Crystal record: AuAgCl6 (R-3)

AuAgCl6 was built from AuAgF6 (R-3) by replacing F by Cl.

Our DFT code relaxed the cell in HSE06, with our DFT code's soft PAW datasets, plane waves to 420 eV, Gaussian smearing of 0.02 eV. That geometry also served for r2SCAN+rVV10 (VASP). A copy was also relaxed with r2SCAN (our DFT code) and the machine-learned potential PET-MAD-S 1.6.

Computing times, on virtual CPUs of a shared AMD EPYC server
Method | k-points | One run
HSE06 (our DFT code) | 5×5×5 | 33 s on 4 CPUs
r2SCAN (our DFT code) | 5×5×5 | 46 s on 1 CPU
r2SCAN+rVV10 (VASP) | 5×5×5 | not given
HISS (our DFT code) | 3×3×3 | 41 s on 1 CPU
PET-MAD-S 1.6 | n/a | under 1 s on 1 CPU
One run is the wall time to compute the 8-atom cell from scratch, at fixed geometry with those k-points, plus any analysis of its bands, orbitals and charges, which differs between methods. Semilocal runs correct the energies, forces and stresses of HISS (our DFT code) for a coarse k-mesh, and a single run's time leaves them out.

The crystal is trigonal, R-3 (No. 148, hexagonal axes), with a = 6.389 Å, c = 17.215 Å. Its sites are Cl 18f (0.0365, 0.3655, 0.2449); Ag 3a (0, 0, 0); Au 3b (0, 0, 1/2). Ag has 6 Cl at 2.73 Å; Au has 6 Cl at 2.34 Å.

At 0 K, HSE06 finds no imaginary vibration at the zone centre.

Property | Method and value
Band gap (eV) | HSE06 gives 1.58, r2SCAN gives 0.51, r2SCAN+rVV10 gives 0.74
Formation energy (eV/atom) | HSE06 gives −0.154, r2SCAN gives −0.340, PET-MAD-S 1.6 gives −0.339
Volume per atom (Å³) | HSE06 gives 25.36, r2SCAN gives 24.32, PET-MAD-S 1.6 gives 24.27
Bulk modulus (GPa) | PET-MAD-S 1.6 gives 21
Shear modulus (GPa) | PET-MAD-S 1.6 gives 11
Debye temperature from elasticity (K) | PET-MAD-S 1.6 gives 183
Highest TO phonon at Γ (cm⁻¹) | HSE06 gives 328, r2SCAN gives 308, PET-MAD-S 1.6 gives 304

In HSE06 the gap is nearly direct. The hybrid HISS in our DFT code disagrees on the band gap, giving 2.22 eV. Local-orbital WC in the program SIESTA disagrees on the volume per atom, giving 22.05 Å³.